Relaxed structures: AgCu2PS4

In AgCu2PS4, one Cu atom in 8 was replaced by Mn, Cd or Hg. All runs used one cell of 32 atoms, in which the atoms and the lattice relaxed.

AgCu2PS4 (I-42m), relaxed in r2SCAN+rVV10:
{"group": "I-42m", "cell": {"a": 5.485, "c": 9.658}, "sites": [["Ag", "2a", 0, 0, 0], ["Cu", "4d", 0, 0.5, 0.25], ["P", "2b", 0, 0, 0.5], ["S", "8i", 0.2146, 0.2146, 0.3718]]}

Mn substituting for Cu in AgCu2PS4 (I-42m), 1 in 8, spin-polarized, relaxed in r2SCAN:
{"group": "I-4", "cell": {"a": 7.798, "c": 19.604}, "sites": [["Ag", "8g", 0.2434, 0.7516, 0.3747], ["Cu", "2a", 0, 0, 0], ["Cu", "2c", 0, 0.5, 0.25], ["Cu", "2d", 0, 0.5, 0.75], ["Cu", "4e", 0, 0, 0.2527], ["Cu", "4f", 0, 0.5, 0.5042], ["Mn", "2b", 0, 0, 0.5], ["P", "8g", 0.2454, 0.7538, 0.1263], ["S", "8g", 0.0324, 0.2472, 0.9373], ["S", "8g", 0.0328, 0.7525, 0.1904], ["S", "8g", 0.0375, 0.2565, 0.4397], ["S", "8g", 0.0383, 0.7481, 0.6886]]}

Mn substituting for Cu in AgCu2PS4 (I-42m), 1 in 8, spin-polarized, relaxed in PBEsol:
{"group": "I-4", "cell": {"a": 7.66, "c": 19.664}, "sites": [["Ag", "8g", 0.2412, 0.7543, 0.3753], ["Cu", "2a", 0, 0, 0], ["Cu", "2c", 0, 0.5, 0.25], ["Cu", "2d", 0, 0.5, 0.75], ["Cu", "4e", 0, 0, 0.2521], ["Cu", "4f", 0, 0.5, 0.5039], ["Mn", "2b", 0, 0, 0.5], ["P", "8g", 0.2451, 0.7532, 0.126], ["S", "8g", 0.0272, 0.752, 0.19], ["S", "8g", 0.0281, 0.2472, 0.9376], ["S", "8g", 0.0343, 0.2537, 0.4412], ["S", "8g", 0.0351, 0.7484, 0.6891]]}

Mn substituting for Cu in AgCu2PS4 (I-42m), 1 in 8, spin-polarized, relaxed in r2SCAN+rVV10:
{"group": "I-4", "cell": {"a": 7.768, "c": 19.466}, "sites": [["Ag", "8g", 0.2424, 0.7522, 0.3747], ["Cu", "2a", 0, 0, 0], ["Cu", "2c", 0, 0.5, 0.25], ["Cu", "2d", 0, 0.5, 0.75], ["Cu", "4e", 0, 0, 0.2529], ["Cu", "4f", 0, 0.5, 0.5044], ["Mn", "2b", 0, 0, 0.5], ["P", "8g", 0.2449, 0.7541, 0.1263], ["S", "8g", 0.0313, 0.247, 0.9373], ["S", "8g", 0.0317, 0.7527, 0.1906], ["S", "8g", 0.0376, 0.2567, 0.44], ["S", "8g", 0.0381, 0.748, 0.6888]]}

Cd substituting for Cu in AgCu2PS4 (I-42m), 1 in 8, relaxed in r2SCAN:
{"group": "I-4", "cell": {"a": 7.86, "c": 19.72}, "sites": [["Ag", "8g", 0.2384, 0.7506, 0.8723], ["Cd", "2b", 0, 0, 0.5], ["Cu", "2a", 0, 0, 0], ["Cu", "2c", 0, 0.5, 0.25], ["Cu", "2d", 0, 0.5, 0.75], ["Cu", "4e", 0, 0, 0.252], ["Cu", "4f", 0, 0.5, 0.5042], ["P", "8g", 0.2461, 0.2465, 0.8724], ["S", "8g", 0.0273, 0.2704, 0.4316], ["S", "8g", 0.0348, 0.7528, 0.1919], ["S", "8g", 0.0349, 0.2481, 0.9387], ["S", "8g", 0.0361, 0.749, 0.6891]]}

Cd substituting for Cu in AgCu2PS4 (I-42m), 1 in 8, relaxed in PBEsol:
{"group": "I-4", "cell": {"a": 7.735, "c": 19.797}, "sites": [["Ag", "8g", 0.2386, 0.7495, 0.8721], ["Cd", "2b", 0, 0, 0.5], ["Cu", "2a", 0, 0, 0], ["Cu", "2c", 0, 0.5, 0.25], ["Cu", "2d", 0, 0.5, 0.75], ["Cu", "4e", 0, 0, 0.2517], ["Cu", "4f", 0, 0.5, 0.5043], ["P", "8g", 0.246, 0.2468, 0.8725], ["S", "8g", 0.0236, 0.2715, 0.4319], ["S", "8g", 0.0304, 0.7523, 0.1919], ["S", "8g", 0.0308, 0.2478, 0.9392], ["S", "8g", 0.0319, 0.7491, 0.6897]]}

Cd substituting for Cu in AgCu2PS4 (I-42m), 1 in 8, relaxed in r2SCAN+rVV10:
{"group": "I-4", "cell": {"a": 7.834, "c": 19.558}, "sites": [["Ag", "8g", 0.2374, 0.7504, 0.8721], ["Cd", "2b", 0, 0, 0.5], ["Cu", "2a", 0, 0, 0], ["Cu", "2c", 0, 0.5, 0.25], ["Cu", "2d", 0, 0.5, 0.75], ["Cu", "4e", 0, 0, 0.2521], ["Cu", "4f", 0, 0.5, 0.5043], ["P", "8g", 0.2464, 0.2464, 0.8725], ["S", "8g", 0.026, 0.2707, 0.4315], ["S", "8g", 0.0342, 0.7527, 0.1921], ["S", "8g", 0.0347, 0.248, 0.9391], ["S", "8g", 0.0356, 0.749, 0.6893]]}

Hg substituting for Cu in AgCu2PS4 (I-42m), 1 in 8, relaxed in r2SCAN:
{"group": "I-4", "cell": {"a": 7.84, "c": 19.929}, "sites": [["Ag", "8g", 0.2447, 0.7472, 0.8722], ["Cu", "2a", 0, 0, 0], ["Cu", "2c", 0, 0.5, 0.25], ["Cu", "2d", 0, 0.5, 0.75], ["Cu", "4e", 0, 0, 0.2575], ["Cu", "4f", 0, 0.5, 0.5068], ["Hg", "2b", 0, 0, 0.5], ["P", "8g", 0.2361, 0.7554, 0.1289], ["S", "8g", 0.0297, 0.7588, 0.1949], ["S", "8g", 0.0369, 0.2453, 0.9376], ["S", "8g", 0.0381, 0.2839, 0.4285], ["S", "8g", 0.0428, 0.746, 0.6874]]}

Hg substituting for Cu in AgCu2PS4 (I-42m), 1 in 8, relaxed in PBEsol:
{"group": "I-4", "cell": {"a": 7.728, "c": 19.893}, "sites": [["Ag", "8g", 0.2377, 0.7506, 0.8719], ["Cu", "2a", 0, 0, 0], ["Cu", "2c", 0, 0.5, 0.25], ["Cu", "2d", 0, 0.5, 0.75], ["Cu", "4e", 0, 0, 0.2542], ["Cu", "4f", 0, 0.5, 0.5037], ["Hg", "2b", 0, 0, 0.5], ["P", "8g", 0.2433, 0.7548, 0.1281], ["S", "8g", 0.0262, 0.2744, 0.4304], ["S", "8g", 0.0284, 0.7545, 0.1933], ["S", "8g", 0.0324, 0.248, 0.9394], ["S", "8g", 0.0331, 0.7476, 0.6887]]}

Hg substituting for Cu in AgCu2PS4 (I-42m), 1 in 8, relaxed in r2SCAN+rVV10:
{"group": "I-4", "cell": {"a": 7.807, "c": 19.787}, "sites": [["Ag", "8g", 0.2445, 0.7466, 0.8723], ["Cu", "2a", 0, 0, 0], ["Cu", "2c", 0, 0.5, 0.25], ["Cu", "2d", 0, 0.5, 0.75], ["Cu", "4e", 0, 0, 0.2579], ["Cu", "4f", 0, 0.5, 0.5072], ["Hg", "2b", 0, 0, 0.5], ["P", "8g", 0.2356, 0.7552, 0.1288], ["S", "8g", 0.0286, 0.7589, 0.1951], ["S", "8g", 0.0364, 0.2451, 0.9379], ["S", "8g", 0.037, 0.2841, 0.4288], ["S", "8g", 0.0424, 0.7458, 0.6875]]}
